Sr2PtGe (Amm2)

This crystal was modelled from Sr2IrGe (Amm2) by replacing Ir by Pt.

Structure relaxed by r2SCAN in our DFT code. Relaxed separately: PBEsol (our DFT code).

Computing times, on virtual CPUs of a shared AMD EPYC server
Method | k-points | One run
r2SCAN (our DFT code) | 9×9×9 | 76 s on 1 CPU
PBEsol (our DFT code) | 9×9×9 | 50 s on 1 CPU
rSCAN (VASP) | 9×9×9 | not given
OFR2 (VASP) | 9×9×9 | not given
HSE06 (our DFT code) | 7×7×7 | 81 s on 4 CPUs
One run is the wall time to compute the 4-atom cell from scratch, at fixed geometry with those k-points, plus any analysis of its bands, orbitals and charges, which differs between methods.

The plasma energy is the unscreened one, from the bands' slopes on the Fermi surface, which was sampled on a fine grid of its own, and not on the k-mesh. It is not the plasmon's energy, which is shifted by transitions between bands. Among metals that have been measured, Drude fits to optical data mostly come within 10% of such values for simple and noble metals. They are up to about 40% lower for transition metals and their compounds, and lower still for strongly correlated ones. The mean over directions is a root mean square. Spin-orbit coupling can matter with Pt: in tests on metals with 5d elements, it lowered the plasma energy by 5% typically and 17% at most. The resistivity is only the part that phonons cause in a perfect, ordered crystal, by the Boltzmann equation with harmonic phonons and no thermal expansion. In tests, half of 74 compounds measured 1.1 to 2 times r2SCAN's value, or 1.2 to 2.1 times PBEsol's, in part from their defects. A quarter measured more, carbides often several times as much, and a few about a third less than was computed. Spin-orbit coupling is left out, and can matter with Pt: in tests with Ta, W, Re, Ir and Pt, leaving it out put the resistivity 4 to 36% low. The mean over directions is the inverse of the mean conductivity, and is near a polycrystal's value.

The crystal is orthorhombic (Amm2). Its primitive cell in POSCAR format:
Sr2PtGe
1.0
4.5444 0 0
0 2.3925 5.2582
0 -2.3925 5.2582
Ge Sr Pt
1 2 1
Direct
0.5 0.401 0.401
0 0.0019 0.0019
0.5 0.7106 0.7106
0 0.3051 0.3051

Property | r2SCAN | PBEsol
Formation energy (eV/atom) | −0.819 | −0.717
Volume per atom (Å³) | 28.59 | 27.72
Resistivity from phonons at 300 K (mean over directions), in μΩ cm | 64.0 | 55.8
Drude plasma energy (mean over directions), in eV | 2.96 | 3.24

It has no band gap in r2SCAN. It has none in HSE06 either.

At 0 K, r2SCAN finds no imaginary vibration in a supercell of 108 atoms.